Relaxed structures: Au8Ag2InGa

The In and Ga atoms of Au8Ag2InGa were arranged in different patterns on the sites that they share. All patterns used one cell of 24 atoms with 4 of these sites, and the atoms and the lattice relaxed.

Au8Ag2InGa (C2/m), C2/m order, relaxed in PBEsol:
{"group": "C2/m", "cell": {"a": 8.252, "b": 8.363, "c": 6.291, "beta": 108.69}, "sites": [["Ag", "4e", 0.25, 0.25, 0], ["Au", "4i", 0.1632, 0.5, 0.679], ["Au", "4i", 0.174, 0, 0.6716], ["Au", "8j", 0.0832, 0.2511, 0.3326], ["Ga", "2b", 0, 0.5, 0], ["In", "2a", 0, 0, 0]]}

Au8Ag2InGa (C2/m), Immm order, relaxed in PBEsol:
{"group": "C2/m", "cell": {"a": 12.673, "b": 8.38, "c": 4.085, "beta": 108.67}, "sites": [["Ag", "4g", 0, 0.2526, 0], ["Au", "4i", 0.1555, 0, 0.1553], ["Au", "4i", 0.1686, 0.5, 0.1683], ["Au", "8j", 0.1661, 0.2474, 0.6659], ["Ga", "2c", 0, 0, 0.5], ["In", "2d", 0, 0.5, 0.5]]}

Au8Ag2InGa (P2/m), relaxed in PBEsol:
{"group": "P2/m", "cell": {"a": 6.33, "b": 4.172, "c": 8.235, "beta": 109.13}, "sites": [["Ag", "2m", 0.0037, 0, 0.2487], ["Au", "2m", 0.3289, 0, 0.0811], ["Au", "2m", 0.3363, 0, 0.5856], ["Au", "2n", 0.3201, 0.5, 0.8377], ["Au", "2n", 0.3286, 0.5, 0.3247], ["Ga", "1b", 0, 0.5, 0], ["In", "1f", 0, 0.5, 0.5]]}
